Sn2SbTaO6 (Pmm2)

This crystal was derived from Pb2SbNbO6 (Pm; itself made from PbSO3 by substitution) by replacing Pb by Sn, then replacing Nb by Ta.

The DFT code relaxed the cell in PBEsol, with the DFT code's soft PAW datasets, plane waves to 420 eV, Gaussian smearing of 0.1 eV. A copy was also relaxed with the machine-learned potential SevenNet-0.

Computing times, on virtual CPUs of a shared Intel Xeon (Granite Rapids) server
Method | k-points | One run
PBEsol | 8×5×5 | 87 s on 1 CPU
r2SCAN | 8×5×5 | 1.9 min on 1 CPU
HSE06 | 4×3×3 | 6.6 min on 1 CPU
SevenNet-0 | n/a | under 1 s on 1 CPU
One run is the wall time to compute the 10-atom cell from scratch, at fixed geometry with those k-points, plus any analysis of its bands, orbitals and charges, which differs between methods.

A machine-learned potential finds that this structure, once disturbed, distorts and gains at least 238 meV per atom. The density of states is a broadened average over interpolated bands, and can be 20% or more from the value at the Fermi level itself.

Property | PBEsol | SevenNet-0
Formation energy (eV/atom) | −1.540 | n/a
Volume per atom (Å³) | 14.97 | 16.48
Density of states at E_F (states/eV per atom) | 0.23 | n/a

It has no band gap in PBEsol.

At 0 K, SevenNet-0 finds it unstable, with imaginary vibration at the zone centre (down to 215i cm⁻¹).

data_Sn2SbTaO6
_symmetry_space_group_name_H-M 'Pmm2'
_symmetry_Int_Tables_number 25
_cell_length_a 3.981
_cell_length_b 5.651
_cell_length_c 6.657
_cell_angle_alpha 90
_cell_angle_beta 90
_cell_angle_gamma 90
loop_
_atom_site_label
_atom_site_fract_x
_atom_site_fract_y
_atom_site_fract_z
O1 0 0.2404 0.3599
O2 0.5 0.2682 0.6625
O3 0.5 0 0.0786
O4 0 0.5 0.9145
Ta1 0.5 0.5 0.8546
Sb1 0 0 0.1339
Sn1 0 0 0.628
Sn2 0.5 0.5 0.3458